Triclinic Cu2CdTiSeS3 from first principles

This crystal was derived from Cu2CdGeSe4 (I-42m) by replacing 75% of the Se by S in an ordered pattern, then rearranging the Cu and Cd atoms into a pattern of space group P1, then replacing Ge by Ti.

Structure relaxed by r2SCAN in the program VASP. Relaxed separately: PBEsol (VASP) and the machine-learned potential SevenNet-l3i5.

Computing times, on virtual CPUs of a shared Intel Xeon server
Method | k-points | One run
r2SCAN (VASP) | 8×8×7 | not given
r2SCAN (GPAW) | 8×8×7 | 13 min on 8 CPUs
PBEsol (VASP) | 8×8×7 | not given
SevenNet-l3i5 | n/a | under 1 s on 1 CPU
One run is the wall time to compute the 8-atom cell from scratch, at fixed geometry with those k-points, plus any analysis of its bands, orbitals and charges, which differs between methods.

The formation energy's elemental references include the S8 molecule.

The crystal is triclinic (P1). Its primitive cell in POSCAR format:
Cu2CdTiSeS3
1.0
-0.0032 5.4967 -0.0067
5.5386 -0.0029 -0.0114
-2.7576 -2.7395 -5.4772
Cu Cd Ti Se S
2 1 1 1 3
Direct
0.771 0.2679 0.515
0.9782 0.0069 0.9889
0.2461 0.7419 0.504
0.5028 0.4862 0.9918
0.3876 0.8853 0.2329
0.118 0.1502 0.7662
0.8445 0.3484 0.2337
0.652 0.6131 0.7674

Property | Method and value
Band gap (eV) | r2SCAN gives 0.81, PBEsol gives 0.60
Formation energy (eV/atom) | r2SCAN gives −0.818, PBEsol gives −0.664, SevenNet-l3i5 gives −0.665
Volume per atom (Å³) | r2SCAN gives 20.88, PBEsol gives 20.31, SevenNet-l3i5 gives 21.49
Bulk modulus (GPa) | SevenNet-l3i5 gives 58
Harmonic-mean electron mass (m_e) | r2SCAN gives 0.779, PBEsol gives 0.724
Harmonic-mean hole mass (m_e) | r2SCAN gives 1.00, PBEsol gives 0.88

In r2SCAN the gap is indirect; the valence edge is mainly Cu d and S p; the conduction edge is mainly Ti d.

At 0 K, SevenNet-l3i5 finds no imaginary vibration in a supercell of 64 atoms.